Relaxed structures from a DFT study of C on O's site in GeO2 (P42/mnm)

They can include metastable forms and reference structures, such as a clean host or a free molecule. Learned potentials proposed many of the starting structures, and made any amorphous part.

A periodic cell (CGe32O63, charge -1, net moment 1 μB), relaxed in HSE06:
96
Lattice="0 8.8233 -5.7402 8.8233 0 -5.7402 -8.8233 0 -5.7402" pbc="T T T"
O 0.816 7.908 -15.743
O 3.061 7.478 -14.35
Ge -0.002 4.422 -14.349
O -1.362 7.463 -14.339
O 0.849 3.606 -12.929
O -0.869 5.272 -12.912
Ge -2.211 6.614 -12.914
Ge 2.21 6.619 -12.917
O -3.553 7.955 -12.912
O 0.847 7.959 -12.907
O 5.268 7.971 -12.917
O -1.342 3.045 -11.481
Ge 0.003 4.418 -11.481
O -3.067 5.757 -11.481
O 1.358 5.772 -11.481
O -5.78 7.484 -11.481
O -1.358 7.468 -11.481
O 3.063 7.479 -11.481
Ge -0.006 8.819 -11.482
Ge 2.199 2.2 -10.052
O -0.869 5.272 -10.051
O -3.553 7.955 -10.05
O 0.847 7.959 -10.056
O -0.916 0.818 -10.003
Ge -2.2 2.195 -10.041
O -3.556 3.557 -10.048
O 0.849 3.606 -10.033
O 5.288 3.575 -10.038
O -5.268 5.269 -10.048
O 3.574 5.29 -10.038
Ge -6.63 6.625 -10.041
Ge -2.211 6.614 -10.048
Ge 2.21 6.619 -10.046
Ge 6.622 6.623 -10.044
O 5.268 7.971 -10.045
Ge -4.402 0 -8.609
Ge 0 0.001 -8.604
O 1.344 1.345 -8.561
O -3.068 1.364 -8.605
O 5.755 1.363 -8.618
O -5.767 3.058 -8.611
O -1.347 3.063 -8.61
O 3.056 3.058 -8.611
Ge -4.415 4.41 -8.61
Ge -0.002 4.422 -8.614
Ge 4.408 4.41 -8.613
O -7.46 5.755 -8.604
O -3.062 5.762 -8.611
O 1.363 5.756 -8.618
O 5.762 5.762 -8.611
O -1.362 7.463 -8.624
O 3.061 7.478 -8.612
O -0.865 0.849 -7.167
O -5.218 0.851 -7.189
O 3.565 0.856 -7.174
Ge -6.624 2.2 -7.17
Ge -2.206 2.211 -7.176
Ge 2.2 2.201 -7.174
Ge 6.624 2.195 -7.182
O -3.535 3.575 -7.184
O 0.854 3.566 -7.174
O 5.267 3.556 -7.175
O -5.249 5.29 -7.185
O -0.852 5.27 -7.177
O 3.556 5.269 -7.175
Ge -2.201 6.623 -7.178
Ge 2.193 6.625 -7.182
O 0.816 7.908 -7.219
Ge -8.821 0.004 -5.741
Ge -4.406 0.004 -5.742
Ge 4.413 0.006 -5.741
C -7.491 1.332 -5.741
O 1.348 1.349 -5.741
O -3.052 1.359 -5.741
O 5.757 1.358 -5.741
O -5.704 3.121 -5.741
O -1.347 3.065 -5.741
O 3.058 3.06 -5.741
Ge -4.408 4.417 -5.741
Ge 0.005 4.415 -5.741
Ge 4.409 4.41 -5.741
O -3.056 5.768 -5.741
O 1.357 5.758 -5.741
O -1.352 7.473 -5.741
O -0.865 0.849 -4.316
O -5.218 0.851 -4.294
O 3.565 0.856 -4.309
Ge -2.206 2.211 -4.306
Ge 2.2 2.201 -4.308
O 0.853 3.566 -4.309
O -0.852 5.27 -4.305
Ge -4.403 0 -2.873
Ge 0 0.001 -2.878
O 1.344 1.345 -2.921
O -1.347 3.063 -2.872
O -0.916 0.818 -1.479

A periodic cell (CGe32O63, charge -2), relaxed in HSE06:
96
Lattice="0 8.8233 -5.7402 8.8233 0 -5.7402 -8.8233 0 -5.7402" pbc="T T T"
O 0.798 7.883 -15.725
Ge -0.004 4.435 -14.348
O -1.368 7.46 -14.332
O 3.065 7.48 -14.348
Ge -4.389 8.82 -14.348
Ge -0.003 8.822 -14.346
O 0.852 3.646 -12.952
O -0.877 5.277 -12.907
Ge -2.217 6.607 -12.913
Ge 2.21 6.618 -12.917
O -3.549 7.945 -12.907
O 0.845 7.956 -12.903
O 5.27 7.973 -12.915
O -1.358 3.055 -11.482
Ge 0.015 4.393 -11.48
O -3.075 5.749 -11.481
O 1.361 5.776 -11.481
O -5.77 7.468 -11.481
O -1.36 7.465 -11.481
O 3.065 7.482 -11.481
Ge -0.008 8.816 -11.481
Ge 2.164 2.164 -10.097
O -0.878 5.277 -10.056
Ge 6.632 6.633 -10.05
O -3.549 7.946 -10.056
O 0.845 7.956 -10.06
O -0.939 0.802 -9.985
Ge -2.188 2.19 -10.039
O -3.561 3.551 -10.045
O 0.851 3.645 -10.01
O 5.296 3.579 -10.036
O -5.273 5.264 -10.045
O 3.579 5.298 -10.037
Ge -6.636 6.636 -10.039
Ge -2.218 6.607 -10.05
Ge 2.211 6.619 -10.046
O 5.27 7.973 -10.048
O 1.336 1.335 -8.553
O -3.06 1.367 -8.607
O 5.763 1.367 -8.615
O -5.778 3.047 -8.596
O 3.045 3.048 -8.627
O -1.346 3.068 -8.607
Ge -4.426 4.398 -8.607
Ge -0.004 4.435 -8.615
Ge 4.397 4.399 -8.615
O -7.456 5.763 -8.607
O -3.064 5.76 -8.605
O 1.366 5.763 -8.616
O 5.759 5.76 -8.617
O -1.367 7.458 -8.631
O 3.066 7.48 -8.615
Ge -4.389 8.821 -8.615
Ge -0.003 8.821 -8.617
O -0.868 0.847 -7.162
O -5.178 0.854 -7.213
O 3.569 0.856 -7.172
Ge -2.206 2.212 -7.176
Ge 2.199 2.2 -7.185
Ge 6.635 2.189 -7.183
O -3.528 3.579 -7.185
O 0.854 3.569 -7.172
O 5.262 3.551 -7.177
O -5.245 5.298 -7.186
O -0.85 5.272 -7.175
O 3.551 5.264 -7.177
Ge -2.192 6.633 -7.172
Ge 2.188 6.637 -7.183
O 0.799 7.884 -7.238
Ge -6.661 2.165 -7.126
Ge -4.433 0.017 -5.742
Ge 4.414 0.013 -5.741
Ge -8.759 0.065 -5.741
C -7.482 1.337 -5.741
O 1.349 1.349 -5.741
O -3.048 1.361 -5.741
O 5.757 1.361 -5.741
O -5.689 3.137 -5.741
O -1.343 3.067 -5.741
O 3.055 3.057 -5.741
Ge -4.41 4.414 -5.741
Ge 0.012 4.415 -5.741
Ge 4.405 4.406 -5.741
O -3.053 5.77 -5.741
O 1.361 5.757 -5.742
O -1.342 7.483 -5.741
O -0.868 0.847 -4.32
O -5.177 0.855 -4.27
O 3.568 0.856 -4.31
Ge -2.206 2.212 -4.306
Ge 2.199 2.2 -4.297
O 0.854 3.569 -4.31
O -0.85 5.272 -4.307
O 1.335 1.336 -2.929
O -1.345 3.067 -2.875
O -0.939 0.801 -1.497

A periodic cell (CGe32O63), relaxed in DD-RSH-CAM:
96
Lattice="0 8.8233 -5.7402 8.8233 0 -5.7402 -8.8233 0 -5.7402" pbc="T T T"
O 0.829 7.937 -15.764
O 3.053 7.47 -14.353
O -1.361 7.461 -14.347
O 0.843 3.568 -12.908
O -0.858 5.264 -12.916
Ge -2.205 6.62 -12.913
Ge 2.207 6.617 -12.917
O -3.559 7.968 -12.916
O 0.846 7.966 -12.912
O 5.261 7.969 -12.918
O -1.34 3.038 -11.482
Ge -0.008 4.434 -11.481
O -3.059 5.767 -11.481
O 1.357 5.769 -11.481
O -5.786 7.483 -11.483
O -1.356 7.467 -11.482
O 3.056 7.468 -11.481
Ge -4.39 8.817 -11.481
Ge -0.004 8.821 -11.482
Ge 4.41 8.821 -11.482
O -3.557 3.564 -10.051
O 0.843 3.57 -10.053
O -5.262 5.266 -10.051
Ge -2.205 6.62 -10.051
O 0.846 7.966 -10.052
O -0.889 0.829 -10.023
Ge -2.212 2.2 -10.042
Ge 2.241 2.245 -10.01
O 5.277 3.574 -10.038
O -0.859 5.265 -10.048
O 3.571 5.277 -10.038
Ge -6.624 6.612 -10.042
Ge 2.208 6.617 -10.044
Ge 6.606 6.608 -10.037
O -3.559 7.967 -10.047
O 5.262 7.969 -10.045
Ge 0.004 0.006 -8.602
O -3.072 1.361 -8.605
O 1.358 1.361 -8.571
O 5.75 1.36 -8.618
O -5.756 3.067 -8.634
O -1.353 3.054 -8.613
O 3.066 3.066 -8.59
Ge -4.403 4.421 -8.614
Ge -0.007 4.412 -8.611
Ge 4.42 4.421 -8.609
O -7.465 5.754 -8.605
O -3.058 5.768 -8.62
O 1.358 5.753 -8.618
O 5.766 5.768 -8.603
O -1.362 7.462 -8.616
O 3.054 7.471 -8.61
Ge -4.413 8.818 -8.611
Ge 4.411 8.819 -8.613
O -5.256 0.843 -7.169
O -0.86 0.847 -7.171
O 3.564 0.849 -7.176
Ge -6.58 2.243 -7.216
Ge -2.208 2.208 -7.178
Ge 2.199 2.2 -7.162
Ge 6.612 2.2 -7.182
O -3.546 3.574 -7.185
O 0.849 3.567 -7.175
O 5.267 3.563 -7.173
O -5.252 5.277 -7.185
O -0.856 5.262 -7.178
O 3.561 5.266 -7.173
Ge -2.217 6.609 -7.187
Ge 2.199 6.612 -7.183
O 0.829 7.936 -7.199
C -7.501 1.324 -5.742
O -3.057 1.36 -5.741
O 1.349 1.351 -5.741
O 5.763 1.355 -5.742
O -5.716 3.108 -5.742
O -1.355 3.056 -5.741
O 3.056 3.056 -5.741
Ge -4.404 4.421 -5.741
Ge -0.003 4.411 -5.741
Ge 4.413 4.413 -5.742
O -3.059 5.766 -5.742
O 1.353 5.765 -5.742
O -1.376 7.448 -5.741
Ge -0.068 8.756 -5.742
O -5.258 0.842 -4.315
O -0.859 0.847 -4.312
O 3.564 0.849 -4.309
Ge -2.208 2.208 -4.304
Ge 2.199 2.2 -4.32
O 0.849 3.566 -4.308
O -0.856 5.262 -4.305
Ge 0.003 0.005 -2.88
O 1.358 1.359 -2.912
O -1.352 3.054 -2.87
Ge -0.006 4.411 -2.873
O -0.889 0.83 -1.46

A periodic cell (CGe32O63, charge -1, net moment 1 μB), relaxed in DD-RSH-CAM:
96
Lattice="0 8.8233 -5.7402 8.8233 0 -5.7402 -8.8233 0 -5.7402" pbc="T T T"
O 0.816 7.913 -15.74
Ge -0.004 4.424 -14.349
O -1.365 7.46 -14.339
O 3.059 7.472 -14.349
Ge -4.401 8.82 -14.349
O 0.842 3.614 -12.931
O -0.867 5.273 -12.912
Ge -2.211 6.614 -12.915
Ge 2.211 6.619 -12.916
O -3.552 7.957 -12.911
O 0.844 7.963 -12.905
O 5.267 7.974 -12.916
O -1.346 3.042 -11.481
Ge 0 4.421 -11.481
O -3.064 5.76 -11.481
O 1.361 5.775 -11.481
O -5.783 7.479 -11.481
O -1.36 7.465 -11.481
O 3.062 7.473 -11.481
Ge -0.006 8.819 -11.481
O -0.867 5.273 -10.051
O -3.552 7.957 -10.051
O 0.844 7.963 -10.057
O -0.911 0.817 -10
Ge -2.198 2.193 -10.04
Ge 2.204 2.205 -10.048
O -3.562 3.558 -10.048
O 0.842 3.614 -10.031
O 5.282 3.576 -10.036
O -5.267 5.263 -10.048
O 3.575 5.284 -10.036
Ge -6.631 6.627 -10.04
Ge -2.211 6.614 -10.048
Ge 2.211 6.619 -10.046
Ge 6.619 6.62 -10.04
O 5.267 7.974 -10.047
Ge 0.001 0.003 -8.602
O -3.062 1.364 -8.605
O 1.349 1.35 -8.556
O 5.761 1.364 -8.617
O -5.771 3.054 -8.611
O -1.352 3.061 -8.609
O 3.052 3.054 -8.612
Ge -4.413 4.411 -8.612
Ge -0.004 4.424 -8.614
Ge 4.41 4.411 -8.611
O -7.46 5.762 -8.605
O -3.061 5.764 -8.613
O 1.363 5.762 -8.617
O 5.763 5.764 -8.61
O -1.364 7.46 -8.623
O 3.059 7.472 -8.614
Ge -4.401 8.821 -8.614
O -5.21 0.844 -7.191
O -0.861 0.846 -7.165
O 3.57 0.852 -7.174
Ge -6.619 2.205 -7.175
Ge -2.206 2.212 -7.176
Ge 2.198 2.199 -7.173
Ge 6.626 2.193 -7.182
O -3.541 3.576 -7.186
O 0.85 3.571 -7.174
O 5.261 3.557 -7.174
O -5.248 5.284 -7.186
O -0.85 5.268 -7.176
O 3.557 5.263 -7.175
Ge -2.204 6.621 -7.183
Ge 2.192 6.627 -7.182
O 0.816 7.913 -7.223
Ge -4.404 0.001 -5.741
Ge 4.413 0.006 -5.741
C -7.49 1.335 -5.741
O -3.05 1.362 -5.741
O 1.352 1.353 -5.741
O 5.764 1.356 -5.741
O -5.7 3.125 -5.741
O -1.352 3.064 -5.741
O 3.053 3.054 -5.741
Ge -4.409 4.416 -5.741
Ge 0.005 4.414 -5.741
Ge 4.409 4.41 -5.741
O -3.052 5.772 -5.741
O 1.355 5.765 -5.741
O -1.358 7.467 -5.741
Ge -0.003 8.821 -5.741
O -5.211 0.844 -4.291
O -0.861 0.846 -4.317
O 3.57 0.852 -4.309
Ge -2.206 2.212 -4.306
Ge 2.198 2.199 -4.31
O 0.85 3.571 -4.308
O -0.85 5.268 -4.307
Ge 0.002 0.003 -2.881
O 1.349 1.35 -2.926
O -1.352 3.061 -2.873
O -0.911 0.817 -1.483

A periodic cell (CGe32O63, charge -2), relaxed in DD-RSH-CAM:
96
Lattice="0 8.8233 -5.7402 8.8233 0 -5.7402 -8.8233 0 -5.7402" pbc="T T T"
O 0.803 7.896 -15.721
Ge -0.008 4.438 -14.348
O -1.368 7.458 -14.335
O 3.063 7.473 -14.345
Ge -4.387 8.816 -14.348
O 0.84 3.654 -12.952
O -0.88 5.279 -12.908
Ge -2.218 6.607 -12.915
Ge 2.212 6.617 -12.916
O -3.547 7.944 -12.908
O 0.842 7.959 -12.9
O 5.27 7.976 -12.913
O -1.361 3.05 -11.481
Ge 0.006 4.399 -11.481
O -3.072 5.752 -11.481
O 1.364 5.778 -11.481
O -5.775 7.464 -11.481
O -1.364 7.461 -11.481
O 3.066 7.476 -11.481
Ge -0.009 8.816 -11.481
Ge 2.171 2.171 -10.086
O -0.88 5.279 -10.055
O -3.546 7.944 -10.054
O 0.842 7.959 -10.062
O -0.928 0.805 -9.981
Ge -2.186 2.187 -10.038
O -3.566 3.552 -10.046
O 5.286 3.578 -10.034
O 0.84 3.654 -10.011
O -5.272 5.259 -10.046
O 3.577 5.288 -10.034
Ge -6.637 6.638 -10.038
Ge -2.218 6.607 -10.047
Ge 2.212 6.617 -10.047
Ge 6.628 6.63 -10.046
O 5.269 7.976 -10.05
Ge -0.002 0 -8.6
O -3.054 1.366 -8.607
O -5.781 3.044 -8.6
O 3.043 3.045 -8.623
O -1.352 3.065 -8.605
Ge -4.425 4.4 -8.611
Ge -0.008 4.438 -8.614
Ge 4.399 4.4 -8.611
O -7.458 5.77 -8.607
O -3.064 5.761 -8.606
O 1.365 5.77 -8.616
O 5.76 5.761 -8.617
O -1.367 7.457 -8.628
O 3.063 7.473 -8.617
Ge -4.387 8.816 -8.614
O 1.339 1.34 -8.547
O -5.17 0.842 -7.212
O -0.865 0.844 -7.16
O 3.574 0.852 -7.173
Ge -2.207 2.213 -7.175
Ge 2.197 2.199 -7.182
Ge 6.637 2.187 -7.184
O -3.537 3.578 -7.188
O 0.85 3.575 -7.173
O 5.257 3.552 -7.176
O -5.246 5.288 -7.188
O -0.848 5.271 -7.173
O 3.551 5.259 -7.176
Ge -2.195 6.63 -7.177
Ge 2.186 6.638 -7.184
O 0.804 7.896 -7.242
Ge -6.654 2.173 -7.137
Ge -4.427 0.008 -5.741
Ge 4.413 0.014 -5.741
Ge -8.76 0.065 -5.741
C -7.474 1.348 -5.741
O -3.046 1.365 -5.741
O 1.353 1.353 -5.741
O 5.767 1.356 -5.741
O -5.689 3.136 -5.741
O -1.349 3.068 -5.741
O 3.051 3.053 -5.741
Ge -4.414 4.411 -5.741
Ge 0.012 4.414 -5.742
Ge 4.405 4.407 -5.741
O -3.051 5.773 -5.741
O 1.355 5.768 -5.741
O -1.349 7.476 -5.741
O -5.169 0.843 -4.27
O -0.865 0.844 -4.322
O 3.574 0.852 -4.309
Ge -2.207 2.213 -4.307
Ge 2.197 2.199 -4.301
O 0.85 3.575 -4.309
O -0.848 5.271 -4.31
Ge -0.002 0 -2.882
O 1.339 1.34 -2.935
O -3.054 1.366 -2.875
O -1.352 3.065 -2.877
O -0.928 0.805 -1.502
